Relaxed structures: SrAg2Te2

In SrAg2Te2, every Te atom was replaced by S or Se. Each began in the structure of SrAg2Te2, and the atoms and the lattice relaxed within its symmetry.

SrAg2Te2 (P-3m1), relaxed in LDA (our DFT code):
{"group": "P-3m1", "cell": {"a": 4.568, "c": 7.445}, "sites": [["Ag", "2d", "1/3", "2/3", 0.3716], ["Sr", "1a", 0, 0, 0], ["Te", "2d", "1/3", "2/3", 0.7496]]}

SrAg2Te2 (P-3m1), relaxed in SCAN (GPAW):
{"group": "P-3m1", "cell": {"a": 4.659, "c": 7.686}, "sites": [["Ag", "2d", "1/3", "2/3", 0.3788], ["Sr", "1a", 0, 0, 0], ["Te", "2d", "1/3", "2/3", 0.7493]]}

SrAg2Te2 (P-3m1), relaxed in HISS+SOC (our DFT code):
{"group": "P-3m1", "cell": {"a": 4.706, "c": 7.711}, "sites": [["Ag", "2d", "1/3", "2/3", 0.3767], ["Sr", "1a", 0, 0, 0], ["Te", "2d", "1/3", "2/3", 0.7522]]}

SrAg2Te2 (P-3m1), relaxed in optB88-vdW (SIESTA):
{"group": "P-3m1", "cell": {"a": 4.727, "c": 7.693}, "sites": [["Ag", "2d", "1/3", "2/3", 0.3816], ["Sr", "1a", 0, 0, 0], ["Te", "2d", "1/3", "2/3", 0.7582]]}

SrAg2S2 (P-3m1), relaxed in LDA (our DFT code):
{"group": "P-3m1", "cell": {"a": 4.165, "c": 6.805}, "sites": [["Ag", "2d", "1/3", "2/3", 0.3734], ["S", "2d", "1/3", "2/3", 0.7568], ["Sr", "1a", 0, 0, 0]]}

SrAg2S2 (P-3m1), relaxed in HISS+SOC (our DFT code):
{"group": "P-3m1", "cell": {"a": 4.29, "c": 7.011}, "sites": [["Ag", "2d", "1/3", "2/3", 0.3758], ["S", "2d", "1/3", "2/3", 0.7602], ["Sr", "1a", 0, 0, 0]]}

SrAg2Se2 (P-3m1), relaxed in r2SCAN+D4 (our DFT code):
{"group": "P-3m1", "cell": {"a": 4.421, "c": 7.239}, "sites": [["Ag", "2d", "1/3", "2/3", 0.3816], ["Se", "2d", "1/3", "2/3", 0.7599], ["Sr", "1a", 0, 0, 0]]}

SrAg2Se2 (P-3m1), relaxed in SCAN (GPAW):
{"group": "P-3m1", "cell": {"a": 4.432, "c": 7.262}, "sites": [["Ag", "2d", "1/3", "2/3", 0.3831], ["Se", "2d", "1/3", "2/3", 0.7593], ["Sr", "1a", 0, 0, 0]]}

SrAg2Se2 (P-3m1), relaxed in HISS+SOC (our DFT code):
{"group": "P-3m1", "cell": {"a": 4.451, "c": 7.261}, "sites": [["Ag", "2d", "1/3", "2/3", 0.3784], ["Se", "2d", "1/3", "2/3", 0.759], ["Sr", "1a", 0, 0, 0]]}

SrAg2Se2 (P-3m1), relaxed in optB88-vdW (SIESTA):
{"group": "P-3m1", "cell": {"a": 4.489, "c": 7.265}, "sites": [["Ag", "2d", "1/3", "2/3", 0.3824], ["Se", "2d", "1/3", "2/3", 0.7659], ["Sr", "1a", 0, 0, 0]]}
